Relaxed structures: BaSrTa2O6

In BaSrTa2O6, one O atom in 24 (site 1 of 3) was replaced by N, F or Cl. All runs used one cell of 40 atoms, in which the atoms and the lattice relaxed.

BaSrTa2O6 (P4/mmm), relaxed in r2SCAN+D3(BJ):
{"group": "P4/mmm", "cell": {"a": 4.048, "c": 8.114}, "sites": [["Ba", "1d", 0.5, 0.5, 0.5], ["O", "1a", 0, 0, 0], ["O", "1b", 0, 0, 0.5], ["O", "4i", 0, 0.5, 0.2431], ["Sr", "1c", 0.5, 0.5, 0], ["Ta", "2g", 0, 0, 0.2468]]}

N substituting for O (site 1 of 3) in BaSrTa2O6 (P4/mmm), 1 in 24, relaxed in r2SCAN:
{"group": "I4/mmm", "cell": {"a": 8.107, "c": 16.321}, "sites": [["Ba", "8f", 0.25, 0.25, 0.25], ["N", "2a", 0, 0, 0], ["O", "2b", 0, 0, 0.5], ["O", "4c", 0, 0.5, 0], ["O", "4d", 0, 0.5, 0.25], ["O", "4e", 0, 0, 0.2521], ["O", "16n", 0, 0.25, 0.3785], ["O", "16n", 0, 0.2512, 0.1231], ["Sr", "8h", 0.2467, 0.2467, 0], ["Ta", "4e", 0, 0, 0.1196], ["Ta", "4e", 0, 0, 0.3771], ["Ta", "8g", 0, 0.5, 0.1235]]}

N substituting for O (site 1 of 3) in BaSrTa2O6 (P4/mmm), 1 in 24, relaxed in PBEsol:
{"group": "I4/mmm", "cell": {"a": 8.073, "c": 16.248}, "sites": [["Ba", "8f", 0.25, 0.25, 0.25], ["N", "2a", 0, 0, 0], ["O", "2b", 0, 0, 0.5], ["O", "4c", 0, 0.5, 0], ["O", "4d", 0, 0.5, 0.25], ["O", "4e", 0, 0, 0.2519], ["O", "16n", 0, 0.25, 0.3782], ["O", "16n", 0, 0.2511, 0.1235], ["Sr", "8h", 0.2456, 0.2456, 0], ["Ta", "4e", 0, 0, 0.1204], ["Ta", "4e", 0, 0, 0.377], ["Ta", "8g", 0, 0.5, 0.1238]]}

N substituting for O (site 1 of 3) in BaSrTa2O6 (P4/mmm), 1 in 24, relaxed in r2SCAN+D3(BJ):
{"group": "I4/mmm", "cell": {"a": 8.087, "c": 16.276}, "sites": [["Ba", "8f", 0.25, 0.25, 0.25], ["N", "2a", 0, 0, 0], ["O", "2b", 0, 0, 0.5], ["O", "4c", 0, 0.5, 0], ["O", "4d", 0, 0.5, 0.25], ["O", "4e", 0, 0, 0.252], ["O", "16n", 0, 0.25, 0.3786], ["O", "16n", 0, 0.2512, 0.1232], ["Sr", "8h", 0.2467, 0.2467, 0], ["Ta", "4e", 0, 0, 0.1197], ["Ta", "4e", 0, 0, 0.377], ["Ta", "8g", 0, 0.5, 0.1235]]}

F substituting for O (site 1 of 3) in BaSrTa2O6 (P4/mmm), 1 in 24, relaxed in r2SCAN:
{"group": "I4/mmm", "cell": {"a": 8.122, "c": 16.347}, "sites": [["Ba", "8f", 0.25, 0.25, 0.25], ["F", "2a", 0, 0, 0], ["O", "2b", 0, 0, 0.5], ["O", "4c", 0, 0.5, 0], ["O", "4d", 0, 0.5, 0.25], ["O", "4e", 0, 0, 0.2518], ["O", "16n", 0, 0.2487, 0.1215], ["O", "16n", 0, 0.2506, 0.3791], ["Sr", "8h", 0.243, 0.243, 0.5], ["Ta", "4e", 0, 0, 0.131], ["Ta", "4e", 0, 0, 0.3763], ["Ta", "8g", 0, 0.5, 0.1235]]}

F substituting for O (site 1 of 3) in BaSrTa2O6 (P4/mmm), 1 in 24, relaxed in PBEsol:
{"group": "I4/mmm", "cell": {"a": 8.087, "c": 16.269}, "sites": [["Ba", "8f", 0.25, 0.25, 0.25], ["F", "2a", 0, 0, 0], ["O", "2b", 0, 0, 0.5], ["O", "4c", 0, 0.5, 0], ["O", "4d", 0, 0.5, 0.25], ["O", "4e", 0, 0, 0.2516], ["O", "16n", 0, 0.2487, 0.1218], ["O", "16n", 0, 0.2505, 0.3789], ["Sr", "8h", 0.2419, 0.2419, 0.5], ["Ta", "4e", 0, 0, 0.1309], ["Ta", "4e", 0, 0, 0.376], ["Ta", "8g", 0, 0.5, 0.1238]]}

F substituting for O (site 1 of 3) in BaSrTa2O6 (P4/mmm), 1 in 24, relaxed in r2SCAN+D3(BJ):
{"group": "I4/mmm", "cell": {"a": 8.102, "c": 16.3}, "sites": [["Ba", "8f", 0.25, 0.25, 0.25], ["F", "2a", 0, 0, 0], ["O", "2b", 0, 0, 0.5], ["O", "4c", 0, 0.5, 0], ["O", "4d", 0, 0.5, 0.25], ["O", "4e", 0, 0, 0.2518], ["O", "16n", 0, 0.2487, 0.1213], ["O", "16n", 0, 0.2506, 0.3791], ["Sr", "8h", 0.2432, 0.2432, 0.5], ["Ta", "4e", 0, 0, 0.1308], ["Ta", "4e", 0, 0, 0.3763], ["Ta", "8g", 0, 0.5, 0.1235]]}

Cl substituting for O (site 1 of 3) in BaSrTa2O6 (P4/mmm), 1 in 24, relaxed in r2SCAN:
{"group": "I4/mmm", "cell": {"a": 8.118, "c": 16.711}, "sites": [["Ba", "8f", 0.25, 0.25, 0.25], ["Cl", "2a", 0, 0, 0], ["O", "2b", 0, 0, 0.5], ["O", "4c", 0, 0.5, 0], ["O", "4d", 0, 0.5, 0.25], ["O", "4e", 0, 0, 0.2585], ["O", "16n", 0, 0.2509, 0.3806], ["O", "16n", 0, 0.2516, 0.1292], ["Sr", "8h", 0.2383, 0.2383, 0.5], ["Ta", "4e", 0, 0, 0.1398], ["Ta", "4e", 0, 0, 0.3781], ["Ta", "8g", 0, 0.5, 0.1244]]}

Cl substituting for O (site 1 of 3) in BaSrTa2O6 (P4/mmm), 1 in 24, relaxed in PBEsol:
{"group": "I4/mmm", "cell": {"a": 8.082, "c": 16.629}, "sites": [["Ba", "8f", 0.25, 0.25, 0.25], ["Cl", "2a", 0, 0, 0], ["O", "2b", 0, 0, 0.5], ["O", "4c", 0, 0.5, 0], ["O", "4d", 0, 0.5, 0.25], ["O", "4e", 0, 0, 0.2585], ["O", "16n", 0, 0.2508, 0.3805], ["O", "16n", 0, 0.2511, 0.1295], ["Sr", "8h", 0.2378, 0.2378, 0.5], ["Ta", "4e", 0, 0, 0.1401], ["Ta", "4e", 0, 0, 0.3782], ["Ta", "8g", 0, 0.5, 0.1246]]}

Cl substituting for O (site 1 of 3) in BaSrTa2O6 (P4/mmm), 1 in 24, relaxed in r2SCAN+D3(BJ):
{"group": "I4/mmm", "cell": {"a": 8.098, "c": 16.659}, "sites": [["Ba", "8f", 0.25, 0.25, 0.25], ["Cl", "2a", 0, 0, 0], ["O", "2b", 0, 0, 0.5], ["O", "4c", 0, 0.5, 0], ["O", "4d", 0, 0.5, 0.25], ["O", "4e", 0, 0, 0.2585], ["O", "16n", 0, 0.2509, 0.3807], ["O", "16n", 0, 0.2515, 0.1291], ["Sr", "8h", 0.2386, 0.2386, 0.5], ["Ta", "4e", 0, 0, 0.1397], ["Ta", "4e", 0, 0, 0.3782], ["Ta", "8g", 0, 0.5, 0.1243]]}
